Crystal record: TaSn3S5Te3 (Pm)

This crystal was built from VSn3S5Se3 (Pm; itself made from SnS2 by substitution) by replacing V by Ta, then replacing Se by Te.

Method
r2SCAN+rVV10: meta-GGA DFT (our DFT code), gave the structure
HSE06: hybrid DFT (our DFT code), at the r2SCAN+rVV10 geometry
rVV10: plane-wave DFT (our DFT code), relaxed for itself

Computing times, on virtual CPUs of a shared AMD EPYC server
Method | k-points | One run
r2SCAN+rVV10 (our DFT code) | 5×8×2 | 72 s on 2 CPUs
rVV10 (our DFT code) | 5×8×2 | 80 s on 1 CPU
r2SCAN (VASP) | 5×8×2 | not given
HSE06 (our DFT code) | 5×8×2 | 91 s on 6 CPUs
One run is the wall time to compute the 12-atom cell from scratch, at fixed geometry with those k-points, plus any analysis of its bands, orbitals and charges, which differs between methods.

The formation energy's elemental references include the S8 molecule. HSE06 tends to make a metal's bands too wide and its moments too large, so a GGA is often nearer to measurement. The density of states is a broadened average over interpolated bands, and can be 20% or more from the value at the Fermi level itself.

Properties
Property | r2SCAN+rVV10 | HSE06 | rVV10
Formation energy (eV/atom) | −0.518 | n/a | −0.442
Volume per atom (Å³) | 26.77 | n/a | 27.62
Bulk modulus (GPa) | n/a | n/a | 28
Density of states within 0.4 eV of E_F (states/eV per atom) | 0.22 | 0.17 | 0.31
Shear modulus (GPa) | n/a | n/a | 13

It has no band gap in r2SCAN+rVV10. It has none in HSE06 either.

Stability
At 0 K, r2SCAN+rVV10 finds no imaginary vibration at the zone centre.

Structure
The crystal is monoclinic (Pm). Its primitive cell in POSCAR format:
TaSn3S5Te3
1.0
6.3421 0 0.1064
0 3.7504 0
0.2217 0 13.5088
S Ta Te Sn
5 1 3 3
Direct
0.7757 0 0.8233
0.8061 0.5 0.5894
0.773 0 0.352
0.2473 0.5 0.3968
0.2064 0 0.1718
0.9521 0.5 0.745
0.2589 0.5 0.8962
0.2686 0 0.6699
0.6912 0.5 0.0959
0.9952 0 0.012
0.0435 0 0.4895
0.9819 0.5 0.2583